Relaxed structures: MgHgZnCdTe4

Biaxial strain was applied to MgHgZnCdTe4 in the (010) plane. Positive strain is tensile. Indices refer to the conventional cell of the ordered crystal (Cm). The atoms and the rest of the lattice relaxed, so that the only stress is the imposed one.

MgHgZnCdTe4 (Cm), relaxed in GAM (VASP):
{"group": "Cm", "cell": {"a": 17.348, "b": 4.671, "c": 8.086, "beta": 117.73}, "sites": [["Cd", "2a", 0.2544, 0, 0.586], ["Hg", "2a", 0.2492, 0.5, 0.0837], ["Mg", "2a", 0.4985, 0, 0.1668], ["Te", "2a", 0.1794, 0, 0.8426], ["Te", "2a", 0.1833, 0.5, 0.3538], ["Te", "2a", 0.441, 0.5, 0.2818], ["Te", "2a", 0.4445, 0, 0.7709], ["Zn", "2a", 0.4998, 0.5, 0.6644]]}

MgHgZnCdTe4 (Cm), relaxed in r2SCAN+D4+SOC (our DFT code):
{"group": "Cm", "cell": {"a": 16.763, "b": 4.51, "c": 7.831, "beta": 117.82}, "sites": [["Cd", "2a", 0.2561, 0, 0.924], ["Hg", "2a", 0.2482, 0.5, 0.4139], ["Mg", "2a", 0.4971, 0, 0.8289], ["Te", "2a", 0.1797, 0, 0.5169], ["Te", "2a", 0.1842, 0.5, 0.0139], ["Te", "2a", 0.4387, 0.5, 0.5939], ["Te", "2a", 0.446, 0, 0.1231], ["Zn", "2a", 0.5, 0.5, 0.3354]]}

MgHgZnCdTe4 (Cm), relaxed in PBEsol+D3 (SIESTA):
{"group": "Cm", "cell": {"a": 16.6, "b": 4.502, "c": 7.804, "beta": 117.9}, "sites": [["Cd", "2a", 0.2591, 0, 0.5895], ["Hg", "2a", 0.2439, 0.5, 0.0792], ["Mg", "2a", 0.4966, 0, 0.1678], ["Te", "2a", 0.1808, 0, 0.8394], ["Te", "2a", 0.1852, 0.5, 0.36], ["Te", "2a", 0.4364, 0.5, 0.28], ["Te", "2a", 0.4488, 0, 0.7731], ["Zn", "2a", 0.4992, 0.5, 0.6611]]}

MgHgZnCdTe4 (Cm), -1% biaxial strain in the (010) plane, relaxed in HSE06 (our DFT code):
{"group": "Cm", "cell": {"a": 16.682, "b": 4.585, "c": 7.805, "beta": 117.87}, "sites": [["Cd", "2a", 0.2549, 0, 0.9223], ["Hg", "2a", 0.2476, 0.5, 0.4124], ["Mg", "2a", 0.4967, 0, 0.8295], ["Te", "2a", 0.181, 0, 0.5145], ["Te", "2a", 0.1847, 0.5, 0.011], ["Te", "2a", 0.4395, 0.5, 0.599], ["Te", "2a", 0.4459, 0, 0.1254], ["Zn", "2a", 0.4998, 0.5, 0.3361]]}

MgHgZnCdTe4 (Cm), -1% biaxial strain in the (010) plane, relaxed in PBEsol (our DFT code):
{"group": "Cm", "cell": {"a": 16.524, "b": 4.544, "c": 7.738, "beta": 117.9}, "sites": [["Cd", "2a", 0.2564, 0, 0.9234], ["Hg", "2a", 0.2463, 0.5, 0.4095], ["Mg", "2a", 0.4957, 0, 0.8292], ["Te", "2a", 0.1808, 0, 0.5152], ["Te", "2a", 0.1849, 0.5, 0.0084], ["Te", "2a", 0.4387, 0.5, 0.5966], ["Te", "2a", 0.4471, 0, 0.13], ["Zn", "2a", 0.0001, 0, 0.3378]]}

MgHgZnCdTe4 (Cm), -1% biaxial strain in the (010) plane, relaxed in r2SCAN (our DFT code):
{"group": "Cm", "cell": {"a": 16.68, "b": 4.579, "c": 7.793, "beta": 117.85}, "sites": [["Cd", "2a", 0.2559, 0, 0.9232], ["Hg", "2a", 0.2473, 0.5, 0.4117], ["Mg", "2a", 0.4966, 0, 0.8294], ["Te", "2a", 0.18, 0, 0.5143], ["Te", "2a", 0.1845, 0.5, 0.0093], ["Te", "2a", 0.4395, 0.5, 0.5983], ["Te", "2a", 0.4465, 0, 0.1272], ["Zn", "2a", 0.4997, 0.5, 0.3367]]}

MgHgZnCdTe4 (Cm), -1% biaxial strain in the (010) plane, relaxed in r2SCAN+D4+SOC (our DFT code):
{"group": "Cm", "cell": {"a": 16.595, "b": 4.556, "c": 7.752, "beta": 117.82}, "sites": [["Cd", "2a", 0.244, 0.5, 0.0767], ["Hg", "2a", 0.2525, 0, 0.5883], ["Mg", "2a", 0.0039, 0.5, 0.1709], ["Te", "2a", 0.0533, 0.5, 0.8724], ["Te", "2a", 0.0608, 0, 0.4019], ["Te", "2a", 0.3158, 0, 0.9905], ["Te", "2a", 0.3196, 0.5, 0.486], ["Zn", "2a", 0.0001, 0, 0.6633]]}

MgHgZnCdTe4 (Cm), -1% biaxial strain in the (010) plane, relaxed in PBEsol+D3 (SIESTA):
{"group": "Cm", "cell": {"a": 16.433, "b": 4.554, "c": 7.727, "beta": 117.9}, "sites": [["Cd", "2a", 0.2591, 0, 0.5904], ["Hg", "2a", 0.2428, 0.5, 0.0823], ["Mg", "2a", 0.4949, 0, 0.1633], ["Te", "2a", 0.1822, 0, 0.8458], ["Te", "2a", 0.1846, 0.5, 0.3664], ["Te", "2a", 0.4368, 0.5, 0.2752], ["Te", "2a", 0.4499, 0, 0.7682], ["Zn", "2a", 0.4997, 0.5, 0.6584]]}

MgHgZnCdTe4 (Cm), -2% biaxial strain in the (010) plane, relaxed in HSE06 (our DFT code):
{"group": "Cm", "cell": {"a": 16.513, "b": 4.631, "c": 7.727, "beta": 117.87}, "sites": [["Cd", "2a", 0.2546, 0, 0.9211], ["Hg", "2a", 0.2471, 0.5, 0.41], ["Mg", "2a", 0.4957, 0, 0.8301], ["Te", "2a", 0.1817, 0, 0.5111], ["Te", "2a", 0.1847, 0.5, 0.0064], ["Te", "2a", 0.4401, 0.5, 0.6036], ["Te", "2a", 0.4465, 0, 0.1301], ["Zn", "2a", 0.4997, 0.5, 0.3376]]}

MgHgZnCdTe4 (Cm), -2% biaxial strain in the (010) plane, relaxed in PBEsol (our DFT code):
{"group": "Cm", "cell": {"a": 16.357, "b": 4.594, "c": 7.66, "beta": 117.9}, "sites": [["Cd", "2a", 0.2436, 0.5, 0.0782], ["Hg", "2a", 0.2546, 0, 0.595], ["Mg", "2a", 0.0056, 0.5, 0.1694], ["Te", "2a", 0.052, 0.5, 0.8635], ["Te", "2a", 0.0608, 0, 0.3977], ["Te", "2a", 0.3153, 0, 0.9984], ["Te", "2a", 0.3183, 0.5, 0.4888], ["Zn", "2a", 0.4998, 0.5, 0.6591]]}

MgHgZnCdTe4 (Cm), -2% biaxial strain in the (010) plane, relaxed in r2SCAN (our DFT code):
{"group": "Cm", "cell": {"a": 16.511, "b": 4.627, "c": 7.714, "beta": 117.85}, "sites": [["Cd", "2a", 0.2557, 0, 0.9219], ["Hg", "2a", 0.2465, 0.5, 0.4085], ["Mg", "2a", 0.4955, 0, 0.8303], ["Te", "2a", 0.1808, 0, 0.5107], ["Te", "2a", 0.1844, 0.5, 0.0039], ["Te", "2a", 0.44, 0.5, 0.6033], ["Te", "2a", 0.4473, 0, 0.1326], ["Zn", "2a", 0.4997, 0.5, 0.3389]]}

MgHgZnCdTe4 (Cm), -2% biaxial strain in the (010) plane, relaxed in r2SCAN+D4+SOC (our DFT code):
{"group": "Cm", "cell": {"a": 16.428, "b": 4.605, "c": 7.674, "beta": 117.82}, "sites": [["Cd", "2a", 0.2443, 0.5, 0.0782], ["Hg", "2a", 0.2533, 0, 0.5918], ["Mg", "2a", 0.005, 0.5, 0.1697], ["Te", "2a", 0.0526, 0.5, 0.8666], ["Te", "2a", 0.0602, 0, 0.3966], ["Te", "2a", 0.3159, 0, 0.9963], ["Te", "2a", 0.3187, 0.5, 0.4899], ["Zn", "2a", 0.0001, 0, 0.6609]]}

MgHgZnCdTe4 (Cm), -2% biaxial strain in the (010) plane, relaxed in PBEsol+D3 (SIESTA):
{"group": "Cm", "cell": {"a": 16.267, "b": 4.613, "c": 7.649, "beta": 117.9}, "sites": [["Cd", "2a", 0.2589, 0, 0.5949], ["Hg", "2a", 0.242, 0.5, 0.0902], ["Mg", "2a", 0.4931, 0, 0.1541], ["Te", "2a", 0.1838, 0.5, 0.3767], ["Te", "2a", 0.1838, 0, 0.8565], ["Te", "2a", 0.4374, 0.5, 0.2668], ["Te", "2a", 0.4506, 0, 0.7586], ["Zn", "2a", 0.0005, 0, 0.6523]]}

MgHgZnCdTe4 (Cm), -3% biaxial strain in the (010) plane, relaxed in HSE06 (our DFT code):
{"group": "Cm", "cell": {"a": 16.345, "b": 4.682, "c": 7.648, "beta": 117.87}, "sites": [["Cd", "2a", 0.2544, 0, 0.9193], ["Hg", "2a", 0.2464, 0.5, 0.4062], ["Mg", "2a", 0.4945, 0, 0.8315], ["Te", "2a", 0.1825, 0, 0.5069], ["Te", "2a", 0.1846, 0.5, 0.0003], ["Te", "2a", 0.4407, 0.5, 0.6093], ["Te", "2a", 0.4472, 0, 0.1363], ["Zn", "2a", 0.4997, 0.5, 0.3402]]}

MgHgZnCdTe4 (Cm), -3% biaxial strain in the (010) plane, relaxed in PBEsol (our DFT code):
{"group": "Cm", "cell": {"a": 16.19, "b": 4.648, "c": 7.582, "beta": 117.9}, "sites": [["Cd", "2a", 0.2565, 0, 0.919], ["Hg", "2a", 0.2444, 0.5, 0.3982], ["Mg", "2a", 0.4929, 0, 0.8336], ["Te", "2a", 0.1829, 0, 0.5057], ["Te", "2a", 0.1842, 0.5, 0.9925], ["Te", "2a", 0.4395, 0.5, 0.6097], ["Te", "2a", 0.449, 0, 0.1452], ["Zn", "2a", 0.0006, 0, 0.346]]}

MgHgZnCdTe4 (Cm), -3% biaxial strain in the (010) plane, relaxed in r2SCAN (our DFT code):
{"group": "Cm", "cell": {"a": 16.343, "b": 4.681, "c": 7.636, "beta": 117.85}, "sites": [["Cd", "2a", 0.2555, 0, 0.9195], ["Hg", "2a", 0.2458, 0.5, 0.4037], ["Mg", "2a", 0.4943, 0, 0.8324], ["Te", "2a", 0.1817, 0, 0.5058], ["Te", "2a", 0.1843, 0.5, 0.9968], ["Te", "2a", 0.4406, 0.5, 0.6099], ["Te", "2a", 0.448, 0, 0.1396], ["Zn", "2a", 0.4998, 0.5, 0.3425]]}

MgHgZnCdTe4 (Cm), -3% biaxial strain in the (010) plane, relaxed in GAM (VASP):
{"group": "Cm", "cell": {"a": 16.828, "b": 4.804, "c": 7.844, "beta": 117.73}, "sites": [["Cd", "2a", 0.2538, 0, 0.589], ["Hg", "2a", 0.2479, 0.5, 0.0882], ["Mg", "2a", 0.4961, 0, 0.159], ["Te", "2a", 0.1809, 0, 0.8556], ["Te", "2a", 0.1834, 0.5, 0.3671], ["Te", "2a", 0.4422, 0.5, 0.2719], ["Te", "2a", 0.4459, 0, 0.761], ["Zn", "2a", 0.4998, 0.5, 0.658]]}

MgHgZnCdTe4 (Cm), -3% biaxial strain in the (010) plane, relaxed in r2SCAN+D4+SOC (our DFT code):
{"group": "Cm", "cell": {"a": 16.26, "b": 4.659, "c": 7.596, "beta": 117.82}, "sites": [["Cd", "2a", 0.2556, 0, 0.9193], ["Hg", "2a", 0.2459, 0.5, 0.403], ["Mg", "2a", 0.4937, 0, 0.8325], ["Te", "2a", 0.1822, 0, 0.505], ["Te", "2a", 0.1839, 0.5, 0.9961], ["Te", "2a", 0.4403, 0.5, 0.6102], ["Te", "2a", 0.4482, 0, 0.1409], ["Zn", "2a", 0.0001, 0, 0.343]]}

MgHgZnCdTe4 (Cm), -3% biaxial strain in the (010) plane, relaxed in PBEsol+D3 (SIESTA):
{"group": "Cm", "cell": {"a": 16.101, "b": 4.671, "c": 7.571, "beta": 117.9}, "sites": [["Cd", "2a", 0.2593, 0, 0.6002], ["Hg", "2a", 0.241, 0.5, 0.1009], ["Mg", "2a", 0.4906, 0, 0.1424], ["Te", "2a", 0.1818, 0.5, 0.389], ["Te", "2a", 0.186, 0, 0.8692], ["Te", "2a", 0.4375, 0.5, 0.2565], ["Te", "2a", 0.4516, 0, 0.7465], ["Zn", "2a", 0.0023, 0, 0.6453]]}

MgHgZnCdTe4 (Cm), -3% biaxial strain in the (010) plane, other dimensions held, relaxed in HSE06 (our DFT code):
{"group": "Cm", "cell": {"a": 16.345, "b": 4.542, "c": 7.648, "beta": 117.87}, "sites": [["Cd", "2a", 0.2557, 0, 0.9222], ["Hg", "2a", 0.2471, 0.5, 0.4087], ["Mg", "2a", 0.4948, 0, 0.8299], ["Te", "2a", 0.1817, 0, 0.5126], ["Te", "2a", 0.1835, 0.5, 0.0049], ["Te", "2a", 0.4399, 0.5, 0.6026], ["Te", "2a", 0.4471, 0, 0.1308], ["Zn", "2a", 0, 0, 0.3382]]}

MgHgZnCdTe4 (Cm), -3% biaxial strain in the (010) plane, other dimensions held, relaxed in PBEsol (our DFT code):
{"group": "Cm", "cell": {"a": 16.19, "b": 4.499, "c": 7.582, "beta": 117.9}, "sites": [["Cd", "2a", 0.2589, 0, 0.9237], ["Hg", "2a", 0.2442, 0.5, 0.3979], ["Mg", "2a", 0.4925, 0, 0.8314], ["Te", "2a", 0.1824, 0.5, 0.9951], ["Te", "2a", 0.1827, 0, 0.5131], ["Te", "2a", 0.4379, 0.5, 0.6019], ["Te", "2a", 0.4497, 0, 0.1408], ["Zn", "2a", 0.0017, 0, 0.3461]]}

MgHgZnCdTe4 (Cm), -3% biaxial strain in the (010) plane, other dimensions held, relaxed in r2SCAN (our DFT code):
{"group": "Cm", "cell": {"a": 16.343, "b": 4.535, "c": 7.636, "beta": 117.85}, "sites": [["Cd", "2a", 0.2571, 0, 0.9232], ["Hg", "2a", 0.2465, 0.5, 0.4063], ["Mg", "2a", 0.4945, 0, 0.8302], ["Te", "2a", 0.181, 0, 0.5123], ["Te", "2a", 0.1831, 0.5, 0.0018], ["Te", "2a", 0.4396, 0.5, 0.6024], ["Te", "2a", 0.4481, 0, 0.1336], ["Zn", "2a", 0.0002, 0, 0.3402]]}

MgHgZnCdTe4 (Cm), -3% biaxial strain in the (010) plane, other dimensions held, relaxed in r2SCAN+D4+SOC (our DFT code):
{"group": "Cm", "cell": {"a": 16.26, "b": 4.51, "c": 7.596, "beta": 117.82}, "sites": [["Cd", "2a", 0.2427, 0.5, 0.0768], ["Hg", "2a", 0.2535, 0, 0.5948], ["Mg", "2a", 0.0062, 0.5, 0.1696], ["Te", "2a", 0.0517, 0.5, 0.865], ["Te", "2a", 0.0608, 0, 0.3976], ["Te", "2a", 0.3175, 0, 0.9992], ["Te", "2a", 0.3184, 0.5, 0.4881], ["Zn", "2a", 0.4993, 0.5, 0.6589]]}

MgHgZnCdTe4 (Cm), -3% biaxial strain in the (010) plane, other dimensions held, relaxed in PBEsol+D3 (SIESTA):
{"group": "Cm", "cell": {"a": 16.101, "b": 4.502, "c": 7.571, "beta": 117.9}, "sites": [["Cd", "2a", 0.2653, 0, 0.5951], ["Hg", "2a", 0.2362, 0.5, 0.1076], ["Mg", "2a", 0.4841, 0, 0.1358], ["Te", "2a", 0.1744, 0.5, 0.387], ["Te", "2a", 0.1917, 0, 0.8646], ["Te", "2a", 0.4324, 0.5, 0.2606], ["Te", "2a", 0.4558, 0, 0.7511], ["Zn", "2a", 0.0101, 0, 0.6483]]}
